Crystal record: Co4PdSi5 (P4/m)

Co4PdSi5 was built from Co4NiSi5 (P4/m; itself made from CoSi by substitution) by replacing Ni by Pd.

Structure relaxed by PBEsol in our DFT code. Also run on that structure: r2SCAN (VASP). Relaxed separately: the hybrid HSE06 (our DFT code) and the machine-learned potential SevenNet-l3i5.

Computing times, on virtual CPUs of a shared AMD EPYC server
Method | k-points | One run
PBEsol (our DFT code) | 6×6×13 | 77 s on 1 CPU
r2SCAN (VASP) | 6×6×13 | not given
HISS (our DFT code) | 6×6×12 | 80 s on 12 CPUs
HSE06 (our DFT code) | 6×6×12 | 1.8 min on 12 CPUs
SevenNet-l3i5 | n/a | under 1 s on 1 CPU
One run is the wall time to compute the 10-atom cell from scratch, at fixed geometry with those k-points, plus any analysis of its bands, orbitals and charges, which differs between methods.

HSE06 tends to make a metal's bands too wide and its moments too large, so a GGA is often nearer to measurement. The density of states is a broadened average over interpolated bands, and can be 20% or more from the value at the Fermi level itself. The spins were started parallel, and another order may lie lower.

The crystal is tetragonal (P4/m). Its primitive cell in POSCAR format:
Co4PdSi5
1.0
6.4487 0 0
0 6.4487 0
0 0 2.6653
Si Co Pd
5 4 1
Direct
0.5935 0.8351 0.5
0.4065 0.1649 0.5
0.1649 0.5935 0.5
0 0 0.5
0.8351 0.4065 0.5
0.8723 0.7261 0
0.7261 0.1277 0
0.2739 0.8723 0
0.1277 0.2739 0
0.5 0.5 0

At 0 K, SevenNet-l3i5 finds it unstable against strain.

Method | Formation energy (eV/atom) | Spin moment per atom (μB) | Volume per atom (Å³) | Density of states at E_F (states/eV per atom)
PBEsol | −0.476 | 0.10 | 11.08 | 0.60
HSE06 | n/a | 0.30 | n/a | 0.22
SevenNet-l3i5 | −0.409 | n/a | 11.39 | n/a
r2SCAN | n/a | 0.20 | n/a | 0.43

It has no band gap in PBEsol, and the states at the Fermi level are mainly Co d. It has none in HISS or HSE06 either.